Relaxed structures: Rh8Au

Biaxial strain was applied to Rh8Au in the (001) plane. Positive strain is tensile. The atoms and the rest of the lattice relaxed, so that the only stress is the imposed one.

Rh8Au (I4/mmm), relaxed in r2SCAN (VASP):
{"group": "I4/mmm", "cell": {"a": 8.16, "c": 3.834}, "sites": [["Au", "2a", 0, 0, 0], ["Rh", "8h", 0.1723, 0.1723, 0.5], ["Rh", "8i", 0, 0.3379, 0]]}

Rh8Au (I4/mmm), relaxed in PBEsol (GPAW):
{"group": "I4/mmm", "cell": {"a": 8.131, "c": 3.822}, "sites": [["Au", "2a", 0, 0, 0], ["Rh", "8h", 0.1721, 0.1721, 0.5], ["Rh", "8i", 0, 0.338, 0]]}

Rh8Au (I4/mmm), -1% biaxial strain in the (001) plane, relaxed in r2SCAN (VASP):
{"group": "I4/mmm", "cell": {"a": 8.078, "c": 3.872}, "sites": [["Au", "2a", 0, 0, 0], ["Rh", "8h", 0.172, 0.172, 0.5], ["Rh", "8i", 0, 0.3379, 0]]}

Rh8Au (I4/mmm), -1% biaxial strain in the (001) plane, relaxed in PBEsol (GPAW):
{"group": "I4/mmm", "cell": {"a": 8.05, "c": 3.86}, "sites": [["Au", "2a", 0, 0, 0], ["Rh", "8h", 0.1718, 0.1718, 0.5], ["Rh", "8i", 0, 0.338, 0]]}

Rh8Au (I4/mmm), -2% biaxial strain in the (001) plane, relaxed in r2SCAN (VASP):
{"group": "I4/mmm", "cell": {"a": 7.996, "c": 3.91}, "sites": [["Au", "2a", 0, 0, 0], ["Rh", "8h", 0.1716, 0.1716, 0.5], ["Rh", "8i", 0, 0.3379, 0]]}

Rh8Au (I4/mmm), -2% biaxial strain in the (001) plane, relaxed in PBEsol (GPAW):
{"group": "I4/mmm", "cell": {"a": 7.968, "c": 3.898}, "sites": [["Au", "2a", 0, 0, 0], ["Rh", "8h", 0.1715, 0.1715, 0.5], ["Rh", "8i", 0, 0.3379, 0]]}

Rh8Au (I4/mmm), -3% biaxial strain in the (001) plane, relaxed in r2SCAN (VASP):
{"group": "I4/mmm", "cell": {"a": 7.915, "c": 3.95}, "sites": [["Au", "2a", 0, 0, 0], ["Rh", "8h", 0.1712, 0.1712, 0.5], ["Rh", "8i", 0, 0.3378, 0]]}

Rh8Au (I4/mmm), -3% biaxial strain in the (001) plane, relaxed in PBEsol (GPAW):
{"group": "I4/mmm", "cell": {"a": 7.887, "c": 3.937}, "sites": [["Au", "2a", 0, 0, 0], ["Rh", "8h", 0.1712, 0.1712, 0.5], ["Rh", "8i", 0, 0.3379, 0]]}

Rh8Au (I4/mmm), -3% biaxial strain in the (001) plane, other dimensions held, relaxed in r2SCAN (VASP):
{"group": "I4/mmm", "cell": {"a": 7.915, "c": 3.834}, "sites": [["Au", "2a", 0, 0, 0], ["Rh", "8h", 0.1711, 0.1711, 0.5], ["Rh", "8i", 0, 0.3375, 0]]}

Rh8Au (I4/mmm), -3% biaxial strain in the (001) plane, other dimensions held, relaxed in PBEsol (GPAW):
{"group": "I4/mmm", "cell": {"a": 7.887, "c": 3.822}, "sites": [["Au", "2a", 0, 0, 0], ["Rh", "8h", 0.1711, 0.1711, 0.5], ["Rh", "8i", 0, 0.3376, 0]]}
